Relaxed structures: NiFe

In NiFe, one Fe atom in 16 was replaced by Li, Si or Bi. All runs used one cell of 32 atoms, in which the atoms and the lattice relaxed.

Li substituting for Fe in NiFe (P4/mmm), 1 in 16, spin-polarized, relaxed in r2SCAN:
{"group": "I4/mmm", "cell": {"a": 10.104, "c": 6.989}, "sites": [["Fe", "2b", 0, 0, 0.5], ["Fe", "4c", 0, 0.5, 0], ["Fe", "8h", 0.2469, 0.2469, 0.5], ["Fe", "8i", 0, 0.2537, 0], ["Fe", "8j", 0, 0.2476, 0.5], ["Li", "2a", 0, 0, 0], ["Ni", "16k", 0.1247, 0.3753, 0.25], ["Ni", "16m", 0.1251, 0.1251, 0.2452]]}

Li substituting for Fe in NiFe (P4/mmm), 1 in 16, spin-polarized, relaxed in PBEsol:
{"group": "I4/mmm", "cell": {"a": 9.912, "c": 7.014}, "sites": [["Fe", "2b", 0, 0, 0.5], ["Fe", "4c", 0, 0.5, 0], ["Fe", "8h", 0.2498, 0.2498, 0.5], ["Fe", "8i", 0, 0.2516, 0], ["Fe", "8j", 0, 0.2501, 0.5], ["Li", "2a", 0, 0, 0], ["Ni", "16k", 0.1247, 0.3753, 0.25], ["Ni", "16m", 0.1254, 0.1254, 0.2505]]}

Si substituting for Fe in NiFe (P4/mmm), 1 in 16, spin-polarized, relaxed in r2SCAN:
{"group": "I4/mmm", "cell": {"a": 10.066, "c": 7.03}, "sites": [["Fe", "2b", 0, 0, 0.5], ["Fe", "4c", 0, 0.5, 0], ["Fe", "8h", 0.2458, 0.2458, 0.5], ["Fe", "8i", 0, 0.2545, 0], ["Fe", "8j", 0, 0.2483, 0.5], ["Ni", "16k", 0.1252, 0.3748, 0.25], ["Ni", "16m", 0.1241, 0.1241, 0.2427], ["Si", "2a", 0, 0, 0]]}

Si substituting for Fe in NiFe (P4/mmm), 1 in 16, spin-polarized, relaxed in PBEsol:
{"group": "I4/mmm", "cell": {"a": 9.876, "c": 7.055}, "sites": [["Fe", "2b", 0, 0, 0.5], ["Fe", "4c", 0, 0.5, 0], ["Fe", "8h", 0.2482, 0.2482, 0.5], ["Fe", "8i", 0, 0.2515, 0], ["Fe", "8j", 0, 0.25, 0.5], ["Ni", "16k", 0.1251, 0.3749, 0.25], ["Ni", "16m", 0.1247, 0.1247, 0.2478], ["Si", "2a", 0, 0, 0]]}

Bi substituting for Fe in NiFe (P4/mmm), 1 in 16, spin-polarized, relaxed in r2SCAN:
{"group": "I4/mmm", "cell": {"a": 10.191, "c": 7.128}, "sites": [["Bi", "2a", 0, 0, 0], ["Fe", "2b", 0, 0, 0.5], ["Fe", "4c", 0, 0.5, 0], ["Fe", "8h", 0.2498, 0.2498, 0], ["Fe", "8i", 0, 0.2626, 0], ["Fe", "8j", 0, 0.2544, 0.5], ["Ni", "16k", 0.1243, 0.3757, 0.25], ["Ni", "16m", 0.1296, 0.1296, 0.2599]]}

Bi substituting for Fe in NiFe (P4/mmm), 1 in 16, spin-polarized, relaxed in PBEsol:
{"group": "I4/mmm", "cell": {"a": 9.997, "c": 7.134}, "sites": [["Bi", "2a", 0, 0, 0], ["Fe", "2b", 0, 0, 0.5], ["Fe", "4c", 0, 0.5, 0], ["Fe", "8h", 0.2493, 0.2493, 0], ["Fe", "8i", 0, 0.2618, 0], ["Fe", "8j", 0, 0.253, 0.5], ["Ni", "16k", 0.1241, 0.3759, 0.25], ["Ni", "16m", 0.1299, 0.1299, 0.2603]]}
